Computed properties of Sc3SbO3 (C2/m)

This crystal was built from Gd3SbO3 (C2/m) by replacing Gd by Sc.

Method
Our DFT code relaxed the cell in PBEsol, with our DFT code's soft PAW datasets, plane waves to 420 eV, Gaussian smearing of 0.1 eV. A copy was also relaxed with the machine-learned potential SevenNet-l3i5.

Computing times, on virtual CPUs of a shared AMD EPYC server
Method | k-points | One run
PBEsol (our DFT code) | 8×8×8 | 2 min on 2 CPUs
r2SCAN (VASP) | 8×8×8 | not given
r2SCAN-L (VASP) | 8×8×8 | not given
HISS (our DFT code) | 5×5×5 | 79 s on 6 CPUs
HSE06 (our DFT code) | 5×5×5 | 70 s on 6 CPUs
SevenNet-l3i5 | n/a | under 1 s on 1 CPU
One run is the wall time to compute the 14-atom cell from scratch, at fixed geometry with those k-points, plus any analysis of its bands, orbitals and charges, which differs between methods.

The density of states is a broadened average over interpolated bands, and can be 20% or more from the value at the Fermi level itself.

Structure
The crystal is monoclinic (C2/m). Its primitive cell in POSCAR format:
Sc3SbO3
1.0
0 -3.4822 0
-6.111 1.7411 -0.0383
-0.9691 1.7411 -9.8599
O Sb Sc
6 2 6
Direct
0.9419 0.0572 0.8266
0.0581 0.9428 0.1734
0.6885 0.9739 0.4031
0.3115 0.0261 0.5969
0.6683 0.3163 0.0203
0.3317 0.6837 0.9797
0.6133 0.5481 0.6786
0.3867 0.4519 0.3214
0.8756 0.1994 0.5517
0.1244 0.8006 0.4483
0.8705 0.6491 0.0919
0.1295 0.3509 0.9081
0.6544 0.1055 0.2033
0.3456 0.8945 0.7967

Properties
Property | PBEsol | SevenNet-l3i5
Formation energy (eV/atom) | −2.829 | −2.709
Volume per atom (Å³) | 14.98 | 15.97
Bulk modulus (GPa) | n/a | 82
Density of states within 0.4 eV of E_F (states/eV per atom) | 0.24 | n/a
Highest phonon at Γ (cm⁻¹) | 560 | 477

It has no band gap in PBEsol, and the states at the Fermi level are mainly Sc d.

Stability
At 0 K, PBEsol finds no imaginary vibration at the zone centre, though SevenNet-l3i5 finds a vibration that is very soft or unstable.